Tetragonal NbRuCo2 from first principles

NbRuCo2 was built from TaRuCo2 (I4/mmm) by replacing Ta by Nb.

How was it computed?
We optimised the atoms and lattice with plane-wave PBEsol in VASP, keeping the symmetry. We then ran r2SCAN (Quantum ESPRESSO) on the result. For comparison we relaxed it with the machine-learned potential SevenNet-0.

Computing times, on virtual CPUs of a shared Intel Xeon server
Method | k-points | One run
PBEsol (VASP) | 14×14×14 | not given
r2SCAN (Quantum ESPRESSO) | 14×14×14 | 8.9 min on 8 CPUs
RPA@r2SCAN (VASP) | n/a | not given
SevenNet-0 | n/a | under 1 s on 1 CPU
One run is the wall time to compute the 4-atom cell from scratch, at fixed geometry with those k-points, plus any analysis of its bands, orbitals and charges, which differs between methods. The RPA's time for a cell covers about twenty starts of its program, on the primitive cell and several k-meshes, which count as one run.

The properties listed below are for a state with no moment on Co. The Fermi velocity is from interpolated bands, which at times puts it 10 to 20% too low. The density of states is a broadened average over interpolated bands, and can be 20% or more from the value at the Fermi level itself.

Where are the atoms?
The crystal is tetragonal (I4/mmm). Its primitive cell in POSCAR format:
NbRuCo2
1.0
1.8424 -1.8424 3.6817
-1.8424 1.8424 3.6817
-1.8424 -1.8424 -3.6817
Co Ru Nb
2 1 1
Direct
0.75 0.25 0.5
0.25 0.75 0.5
0.5 0.5 0
0 0 0

What is known of its stability?
At 0 K, SevenNet-0 finds it unstable, with imaginary vibration in a supercell of 32 atoms (down to 68i cm⁻¹). The RPA's numerical error is about 5 meV per atom in a crystal with a clear gap and 15 in one without, or at times three times that, so it doesn't resolve smaller differences. Its formation energies count from magnetic elements whose own energies can be 0.1 to 0.2 eV per atom off. In RPA@r2SCAN (VASP), at the PBEsol geometry and so with some strain energy, this crystal's formation energy from the elements is −0.050 eV/atom.

What does the calculation predict?
Property | Method and value
Formation energy (eV/atom) | PBEsol gives −0.135, SevenNet-0 gives −0.102
Volume per atom (Å³) | PBEsol gives 12.50, SevenNet-0 gives 12.96
Bulk modulus (GPa) | SevenNet-0 gives 221
Density of states at E_F (states/eV per atom) | PBEsol gives 0.84, r2SCAN gives 0.73
Mean Fermi velocity (10⁵ m/s) | PBEsol gives 3.1, r2SCAN gives 3.4

It has no band gap in PBEsol, and the states at the Fermi level are mainly Co d and Ru d.